Relaxed structures: Al4TeSeS2

The S and Se atoms of Al4TeSeS2 were arranged in different patterns on the sites that they share. All patterns used one cell of 16 atoms with 6 of these sites, and the atoms and the lattice relaxed.

Al4TeSeS2 (P3m1), P3m1 order with 25% unlike pairs, relaxed in PBE+D3(BJ) (VASP):
{"group": "P3m1", "cell": {"a": 3.725, "c": 16.164}, "sites": [["Al", "1a", 0, 0, 0.0838], ["Al", "1a", 0, 0, 0.9251], ["Al", "1c", "2/3", "1/3", 0.4123], ["Al", "1c", "2/3", "1/3", 0.5704], ["S", "1b", "1/3", "2/3", 0.1443], ["S", "1b", "1/3", "2/3", 0.8643], ["Se", "1a", 0, 0, 0.3396], ["Te", "1a", 0, 0, 0.6601]]}

Al4TeSeS2 (P3m1), P3m1 order with 12% unlike pairs, relaxed in PBE+D3(BJ) (VASP):
{"group": "P3m1", "cell": {"a": 3.724, "c": 32.314}, "sites": [["Al", "1b", "1/3", "2/3", 0.2169], ["Al", "1b", "1/3", "2/3", 0.296], ["Al", "1b", "1/3", "2/3", 0.7165], ["Al", "1b", "1/3", "2/3", 0.7956], ["Al", "1c", "2/3", "1/3", 0.0394], ["Al", "1c", "2/3", "1/3", 0.4523], ["Al", "1c", "2/3", "1/3", 0.5316], ["Al", "1c", "2/3", "1/3", 0.96], ["S", "1a", 0, 0, 0.0698], ["S", "1a", 0, 0, 0.422], ["S", "1a", 0, 0, 0.9297], ["S", "1c", "2/3", "1/3", 0.3265], ["Se", "1a", 0, 0, 0.5681], ["Se", "1c", "2/3", "1/3", 0.832], ["Te", "1c", "2/3", "1/3", 0.172], ["Te", "1c", "2/3", "1/3", 0.6716]]}

Al4TeSeS2 (P3m1), P3m1 order with 0% unlike pairs, relaxed in PBE+D3(BJ) (VASP):
{"group": "P3m1", "cell": {"a": 3.724, "c": 32.332}, "sites": [["Al", "1b", "1/3", "2/3", 0.2196], ["Al", "1b", "1/3", "2/3", 0.2987], ["Al", "1b", "1/3", "2/3", 0.7115], ["Al", "1b", "1/3", "2/3", 0.7905], ["Al", "1c", "2/3", "1/3", 0.0422], ["Al", "1c", "2/3", "1/3", 0.4548], ["Al", "1c", "2/3", "1/3", 0.5341], ["Al", "1c", "2/3", "1/3", 0.9629], ["S", "1a", 0, 0, 0.0726], ["S", "1a", 0, 0, 0.4246], ["S", "1a", 0, 0, 0.5646], ["S", "1c", "2/3", "1/3", 0.3291], ["Se", "1a", 0, 0, 0.9266], ["Se", "1c", "2/3", "1/3", 0.8269], ["Te", "1c", "2/3", "1/3", 0.1748], ["Te", "1c", "2/3", "1/3", 0.6666]]}
